Relaxed structures: SnSi4Ge5

A uniaxial stress strained SnSi4Ge5 along [110]. Positive strain is tensile. Indices refer to the conventional cell of the ordered crystal (I-4m2). On the cubic axes of the simpler crystal in which Si and Sn aren't told apart, [110] is of the type <100>. The atoms and the rest of the lattice relaxed, so that the only stress is the imposed one.

SnSi4Ge5 (I-4m2), relaxed in LDA (CP2K):
{"group": "I-4m2", "cell": {"a": 3.95, "c": 27.918}, "sites": [["Ge", "2d", 0, 0.5, 0.75], ["Ge", "4f", 0, 0.5, 0.1533], ["Ge", "4f", 0, 0.5, 0.5572], ["Si", "4e", 0, 0, 0.1049], ["Si", "4e", 0, 0, 0.2983], ["Sn", "2b", 0, 0, 0.5]]}

SnSi4Ge5 (I-4m2), -1% uniaxial strain along [110], relaxed in PBEsol (VASP):
{"group": "F222", "cell": {"a": 5.592, "b": 5.665, "c": 28.339}, "sites": [["Ge", "4d", 0.25, 0.25, 0.75], ["Ge", "8h", 0.25, 0.25, 0.1536], ["Ge", "8h", 0.25, 0.25, 0.5579], ["Si", "8g", 0, 0, 0.1054], ["Si", "8g", 0, 0, 0.2982], ["Sn", "4b", 0, 0, 0.5]]}

SnSi4Ge5 (I-4m2), -1% uniaxial strain along [110], relaxed in LDA (CP2K):
{"group": "F222", "cell": {"a": 5.53, "b": 5.601, "c": 27.997}, "sites": [["Ge", "4d", 0.25, 0.25, 0.75], ["Ge", "8h", 0.25, 0.25, 0.1533], ["Ge", "8h", 0.25, 0.25, 0.5572], ["Si", "8g", 0, 0, 0.1049], ["Si", "8g", 0, 0, 0.2983], ["Sn", "4b", 0, 0, 0.5]]}

SnSi4Ge5 (I-4m2), -0.5% uniaxial strain along [110], relaxed in PBEsol (VASP):
{"group": "F222", "cell": {"a": 5.62, "b": 5.656, "c": 28.298}, "sites": [["Ge", "4d", 0.25, 0.25, 0.75], ["Ge", "8h", 0.25, 0.25, 0.1536], ["Ge", "8h", 0.25, 0.25, 0.5579], ["Si", "8g", 0, 0, 0.1054], ["Si", "8g", 0, 0, 0.2982], ["Sn", "4b", 0, 0, 0.5]]}

SnSi4Ge5 (I-4m2), -0.5% uniaxial strain along [110], relaxed in LDA (CP2K):
{"group": "F222", "cell": {"a": 5.558, "b": 5.594, "c": 27.957}, "sites": [["Ge", "4d", 0.25, 0.25, 0.75], ["Ge", "8h", 0.25, 0.25, 0.1533], ["Ge", "8h", 0.25, 0.25, 0.5572], ["Si", "8g", 0, 0, 0.1049], ["Si", "8g", 0, 0, 0.2983], ["Sn", "4b", 0, 0, 0.5]]}

SnSi4Ge5 (I-4m2), +0.5% uniaxial strain along [110], relaxed in PBEsol (VASP):
{"group": "F222", "cell": {"a": 5.64, "b": 5.677, "c": 28.217}, "sites": [["Ge", "4c", 0.25, 0.25, 0.25], ["Ge", "8h", 0.25, 0.25, 0.0579], ["Ge", "8h", 0.25, 0.25, 0.6536], ["Si", "8g", 0, 0, 0.1054], ["Si", "8g", 0, 0, 0.2982], ["Sn", "4b", 0, 0, 0.5]]}

SnSi4Ge5 (I-4m2), +0.5% uniaxial strain along [110], relaxed in LDA (CP2K):
{"group": "F222", "cell": {"a": 5.579, "b": 5.614, "c": 27.88}, "sites": [["Ge", "4c", 0.25, 0.25, 0.25], ["Ge", "8h", 0.25, 0.25, 0.0572], ["Ge", "8h", 0.25, 0.25, 0.6533], ["Si", "8g", 0, 0, 0.1049], ["Si", "8g", 0, 0, 0.2983], ["Sn", "4b", 0, 0, 0.5]]}

SnSi4Ge5 (I-4m2), +1% uniaxial strain along [110], relaxed in PBEsol (VASP):
{"group": "F222", "cell": {"a": 5.633, "b": 5.705, "c": 28.179}, "sites": [["Ge", "4c", 0.25, 0.25, 0.25], ["Ge", "8h", 0.25, 0.25, 0.0579], ["Ge", "8h", 0.25, 0.25, 0.6536], ["Si", "8g", 0, 0, 0.1054], ["Si", "8g", 0, 0, 0.2982], ["Sn", "4b", 0, 0, 0.5]]}

SnSi4Ge5 (I-4m2), +1% uniaxial strain along [110], other dimensions held, relaxed in PBEsol (VASP):
{"group": "F222", "cell": {"a": 5.648, "b": 5.705, "c": 28.257}, "sites": [["Ge", "4c", 0.25, 0.25, 0.25], ["Ge", "8h", 0.25, 0.25, 0.0579], ["Ge", "8h", 0.25, 0.25, 0.6536], ["Si", "8g", 0, 0, 0.1054], ["Si", "8g", 0, 0, 0.2982], ["Sn", "4b", 0, 0, 0.5]]}

SnSi4Ge5 (I-4m2), +1% uniaxial strain along [110], other dimensions held, relaxed in LDA (CP2K):
{"group": "F222", "cell": {"a": 5.586, "b": 5.642, "c": 27.917}, "sites": [["Ge", "4c", 0.25, 0.25, 0.25], ["Ge", "8h", 0.25, 0.25, 0.0572], ["Ge", "8h", 0.25, 0.25, 0.6533], ["Si", "8g", 0, 0, 0.1049], ["Si", "8g", 0, 0, 0.2983], ["Sn", "4b", 0, 0, 0.5]]}
